Relaxed structures: Mg4IrCu3

In Mg4IrCu3, every Ir atom was replaced by Zn, Rh or Au. Each began in the structure of Mg4IrCu3, and the atoms and the lattice relaxed within its symmetry.

Mg4IrCu3 (P4/mmm), relaxed in LDA (VASP):
{"group": "P4/mmm", "cell": {"a": 4.367, "c": 6.053}, "sites": [["Cu", "1b", 0, 0, 0.5], ["Cu", "1c", 0.5, 0.5, 0], ["Cu", "1d", 0.5, 0.5, 0.5], ["Ir", "1a", 0, 0, 0], ["Mg", "4i", 0, 0.5, 0.2479]]}

Mg4IrCu3 (P4/mmm), relaxed in r2SCAN+SOC (our DFT code):
{"group": "P4/mmm", "cell": {"a": 4.426, "c": 6.142}, "sites": [["Cu", "1b", 0, 0, 0.5], ["Cu", "1c", 0.5, 0.5, 0], ["Cu", "1d", 0.5, 0.5, 0.5], ["Ir", "1a", 0, 0, 0], ["Mg", "4i", 0, 0.5, 0.2468]]}

Mg4ZnCu3 (P4/mmm), relaxed in PBEsol (our DFT code):
{"group": "P4/mmm", "cell": {"a": 4.42, "c": 6.357}, "sites": [["Cu", "1b", 0, 0, 0.5], ["Cu", "1c", 0.5, 0.5, 0], ["Cu", "1d", 0.5, 0.5, 0.5], ["Mg", "4i", 0, 0.5, 0.2563], ["Zn", "1a", 0, 0, 0]]}

Mg4ZnCu3 (P4/mmm), relaxed in LDA (VASP):
{"group": "P4/mmm", "cell": {"a": 4.361, "c": 6.274}, "sites": [["Cu", "1b", 0, 0, 0.5], ["Cu", "1c", 0.5, 0.5, 0], ["Cu", "1d", 0.5, 0.5, 0.5], ["Mg", "4i", 0, 0.5, 0.2561], ["Zn", "1a", 0, 0, 0]]}

Mg4ZnCu3 (P4/mmm), relaxed in r2SCAN+SOC (our DFT code):
{"group": "P4/mmm", "cell": {"a": 4.431, "c": 6.381}, "sites": [["Cu", "1b", 0, 0, 0.5], ["Cu", "1c", 0.5, 0.5, 0], ["Cu", "1d", 0.5, 0.5, 0.5], ["Mg", "4i", 0, 0.5, 0.2562], ["Zn", "1a", 0, 0, 0]]}

Mg4RhCu3 (P4/mmm), relaxed in LDA (VASP):
{"group": "P4/mmm", "cell": {"a": 4.31, "c": 6.196}, "sites": [["Cu", "1b", 0, 0, 0.5], ["Cu", "1c", 0.5, 0.5, 0], ["Cu", "1d", 0.5, 0.5, 0.5], ["Mg", "4i", 0, 0.5, 0.2482], ["Rh", "1a", 0, 0, 0]]}

Mg4RhCu3 (P4/mmm), relaxed in r2SCAN+SOC (our DFT code):
{"group": "P4/mmm", "cell": {"a": 4.37, "c": 6.299}, "sites": [["Cu", "1b", 0, 0, 0.5], ["Cu", "1c", 0.5, 0.5, 0], ["Cu", "1d", 0.5, 0.5, 0.5], ["Mg", "4i", 0, 0.5, 0.2475], ["Rh", "1a", 0, 0, 0]]}

Mg4AuCu3 (P4/mmm), relaxed in PBEsol (our DFT code):
{"group": "P4/mmm", "cell": {"a": 4.414, "c": 6.415}, "sites": [["Au", "1a", 0, 0, 0], ["Cu", "1b", 0, 0, 0.5], ["Cu", "1c", 0.5, 0.5, 0], ["Cu", "1d", 0.5, 0.5, 0.5], ["Mg", "4i", 0, 0.5, 0.2564]]}

Mg4AuCu3 (P4/mmm), relaxed in LDA (VASP):
{"group": "P4/mmm", "cell": {"a": 4.359, "c": 6.339}, "sites": [["Au", "1a", 0, 0, 0], ["Cu", "1b", 0, 0, 0.5], ["Cu", "1c", 0.5, 0.5, 0], ["Cu", "1d", 0.5, 0.5, 0.5], ["Mg", "4i", 0, 0.5, 0.2568]]}

Mg4AuCu3 (P4/mmm), relaxed in r2SCAN+SOC (our DFT code):
{"group": "P4/mmm", "cell": {"a": 4.428, "c": 6.415}, "sites": [["Au", "1a", 0, 0, 0], ["Cu", "1b", 0, 0, 0.5], ["Cu", "1c", 0.5, 0.5, 0], ["Cu", "1d", 0.5, 0.5, 0.5], ["Mg", "4i", 0, 0.5, 0.2556]]}
